Relaxed structures: Y6ScInN8

Biaxial strain was applied to Y6ScInN8 in the (001) plane. Positive strain is tensile. Indices refer to the conventional cell of the ordered crystal (C2/m). The atoms and the rest of the lattice relaxed, so that the only stress is the imposed one.

Y6ScInN8 (C2/m), -1% biaxial strain in the (001) plane, relaxed in PBEsol (VASP):
{"group": "C2/m", "cell": {"a": 21.834, "b": 3.357, "c": 5.918, "beta": 95.37}, "sites": [["In", "2a", 0, 0, 0], ["N", "4i", 0.0591, 0, 0.671], ["N", "4i", 0.0594, 0.5, 0.1913], ["N", "4i", 0.1851, 0, 0.0578], ["N", "4i", 0.1864, 0.5, 0.5621], ["Sc", "2d", 0, 0.5, 0.5], ["Y", "4i", 0.1209, 0.5, 0.8714], ["Y", "4i", 0.1217, 0, 0.3715], ["Y", "4i", 0.2498, 0, 0.7501]]}

Y6ScInN8 (C2/m), +1% biaxial strain in the (001) plane, relaxed in PBEsol (VASP):
{"group": "C2/m", "cell": {"a": 22.276, "b": 3.425, "c": 5.851, "beta": 95.37}, "sites": [["In", "2a", 0, 0, 0], ["N", "4i", 0.0591, 0, 0.6746], ["N", "4i", 0.0599, 0.5, 0.1951], ["N", "4i", 0.1852, 0, 0.0589], ["N", "4i", 0.1866, 0.5, 0.5636], ["Sc", "2d", 0, 0.5, 0.5], ["Y", "4i", 0.1214, 0.5, 0.8728], ["Y", "4i", 0.1216, 0, 0.3727], ["Y", "4i", 0.2498, 0, 0.7498]]}

Y6ScInN8 (C2/m), +2% biaxial strain in the (001) plane, relaxed in PBEsol (VASP):
{"group": "C2/m", "cell": {"a": 22.496, "b": 3.459, "c": 5.818, "beta": 95.32}, "sites": [["In", "2a", 0, 0, 0], ["N", "4i", 0.059, 0, 0.6768], ["N", "4i", 0.0602, 0.5, 0.1974], ["N", "4i", 0.1852, 0, 0.0595], ["N", "4i", 0.1867, 0.5, 0.5647], ["Sc", "2d", 0, 0.5, 0.5], ["Y", "4i", 0.1216, 0, 0.3736], ["Y", "4i", 0.1216, 0.5, 0.8738], ["Y", "4i", 0.2498, 0, 0.7497]]}

Y6ScInN8 (C2/m), +2% biaxial strain in the (001) plane, other dimensions held, relaxed in PBEsol (VASP):
{"group": "C2/m", "cell": {"a": 22.496, "b": 3.459, "c": 5.886, "beta": 95.5}, "sites": [["In", "2a", 0, 0, 0], ["N", "4i", 0.0592, 0, 0.6746], ["N", "4i", 0.06, 0.5, 0.1955], ["N", "4i", 0.1852, 0, 0.0589], ["N", "4i", 0.1866, 0.5, 0.5638], ["Sc", "2d", 0, 0.5, 0.5], ["Y", "4i", 0.1216, 0, 0.3727], ["Y", "4i", 0.1216, 0.5, 0.8727], ["Y", "4i", 0.2498, 0, 0.7497]]}
